Relaxed structures: Fe3Al

Biaxial strain was applied to Fe3Al in the (111) plane. Positive strain is tensile. The atoms and the rest of the lattice relaxed, so that the only stress is the imposed one.

Fe3Al (Fm-3m), +1.2% biaxial strain in the (111) plane, spin-polarized, relaxed in r2SCAN (our DFT code):
{"group": "R-3m", "cell": {"a": 4.142, "c": 9.926}, "sites": [["Al", "3b", 0, 0, 0.5], ["Fe", "3a", 0, 0, 0], ["Fe", "6c", 0, 0, 0.2497]]}

Fe3Al (Fm-3m), +1.2% biaxial strain in the (111) plane, spin-polarized, relaxed in LAK (VASP):
{"group": "R-3m", "cell": {"a": 4.228, "c": 10.144}, "sites": [["Al", "3b", 0, 0, 0.5], ["Fe", "3a", 0, 0, 0], ["Fe", "6c", 0, 0, 0.2496]]}

Fe3Al (Fm-3m), +1.2% biaxial strain in the (111) plane, spin-polarized, relaxed in HSE06 (our DFT code):
{"group": "R-3m", "cell": {"a": 4.209, "c": 9.968}, "sites": [["Al", "3b", 0, 0, 0.5], ["Fe", "3a", 0, 0, 0], ["Fe", "6c", 0, 0, 0.2505]]}

Fe3Al (Fm-3m), +2.4% biaxial strain in the (111) plane, spin-polarized, relaxed in r2SCAN (our DFT code):
{"group": "R-3m", "cell": {"a": 4.191, "c": 9.87}, "sites": [["Al", "3b", 0, 0, 0.5], ["Fe", "3a", 0, 0, 0], ["Fe", "6c", 0, 0, 0.2493]]}

Fe3Al (Fm-3m), +2.4% biaxial strain in the (111) plane, spin-polarized, relaxed in PBEsol (our DFT code):
{"group": "R-3m", "cell": {"a": 4.099, "c": 9.716}, "sites": [["Al", "3b", 0, 0, 0.5], ["Fe", "3a", 0, 0, 0], ["Fe", "6c", 0, 0, 0.2494]]}

Fe3Al (Fm-3m), +2.4% biaxial strain in the (111) plane, spin-polarized, relaxed in LAK (VASP):
{"group": "R-3m", "cell": {"a": 4.278, "c": 10.089}, "sites": [["Al", "3b", 0, 0, 0.5], ["Fe", "3a", 0, 0, 0], ["Fe", "6c", 0, 0, 0.2487]]}

Fe3Al (Fm-3m), +2.4% biaxial strain in the (111) plane, spin-polarized, relaxed in HSE06 (our DFT code):
{"group": "R-3m", "cell": {"a": 4.259, "c": 9.941}, "sites": [["Al", "3b", 0, 0, 0.5], ["Fe", "3a", 0, 0, 0], ["Fe", "6c", 0, 0, 0.25]]}

Fe3Al (Fm-3m), +3.6% biaxial strain in the (111) plane, spin-polarized, relaxed in r2SCAN (our DFT code):
{"group": "R-3m", "cell": {"a": 4.24, "c": 9.836}, "sites": [["Al", "3b", 0, 0, 0.5], ["Fe", "3a", 0, 0, 0], ["Fe", "6c", 0, 0, 0.2489]]}

Fe3Al (Fm-3m), +3.6% biaxial strain in the (111) plane, spin-polarized, relaxed in PBEsol (our DFT code):
{"group": "R-3m", "cell": {"a": 4.147, "c": 9.677}, "sites": [["Al", "3b", 0, 0, 0.5], ["Fe", "3a", 0, 0, 0], ["Fe", "6c", 0, 0, 0.2492]]}

Fe3Al (Fm-3m), +3.6% biaxial strain in the (111) plane, spin-polarized, relaxed in LAK (VASP):
{"group": "R-3m", "cell": {"a": 4.328, "c": 10.056}, "sites": [["Al", "3b", 0, 0, 0.5], ["Fe", "3a", 0, 0, 0], ["Fe", "6c", 0, 0, 0.2478]]}

Fe3Al (Fm-3m), +3.6% biaxial strain in the (111) plane, spin-polarized, relaxed in HSE06 (our DFT code):
{"group": "R-3m", "cell": {"a": 4.309, "c": 9.925}, "sites": [["Al", "3b", 0, 0, 0.5], ["Fe", "3a", 0, 0, 0], ["Fe", "6c", 0, 0, 0.2497]]}

Fe3Al (Fm-3m), +3.6% biaxial strain in the (111) plane, spin-polarized, relaxed in LDA (CP2K):
{"group": "R-3m", "cell": {"a": 4.107, "c": 9.579}, "sites": [["Al", "3b", 0, 0, 0.5], ["Fe", "3a", 0, 0, 0], ["Fe", "6c", 0, 0, 0.2493]]}

Fe3Al (Fm-3m), +3.6% biaxial strain in the (111) plane, other dimensions held, spin-polarized, relaxed in r2SCAN (our DFT code):
{"group": "R-3m", "cell": {"a": 4.24, "c": 10.026}, "sites": [["Al", "3b", 0, 0, 0.5], ["Fe", "3a", 0, 0, 0], ["Fe", "6c", 0, 0, 0.2491]]}

Fe3Al (Fm-3m), +3.6% biaxial strain in the (111) plane, other dimensions held, spin-polarized, relaxed in PBEsol (our DFT code):
{"group": "R-3m", "cell": {"a": 4.147, "c": 9.806}, "sites": [["Al", "3b", 0, 0, 0.5], ["Fe", "3a", 0, 0, 0], ["Fe", "6c", 0, 0, 0.2493]]}

Fe3Al (Fm-3m), +3.6% biaxial strain in the (111) plane, other dimensions held, spin-polarized, relaxed in LAK (VASP):
{"group": "R-3m", "cell": {"a": 4.328, "c": 10.233}, "sites": [["Al", "3b", 0, 0, 0.5], ["Fe", "3a", 0, 0, 0], ["Fe", "6c", 0, 0, 0.248]]}

Fe3Al (Fm-3m), +3.6% biaxial strain in the (111) plane, other dimensions held, spin-polarized, relaxed in HSE06 (our DFT code):
{"group": "R-3m", "cell": {"a": 4.309, "c": 10.188}, "sites": [["Al", "3b", 0, 0, 0.5], ["Fe", "3a", 0, 0, 0], ["Fe", "6c", 0, 0, 0.2507]]}
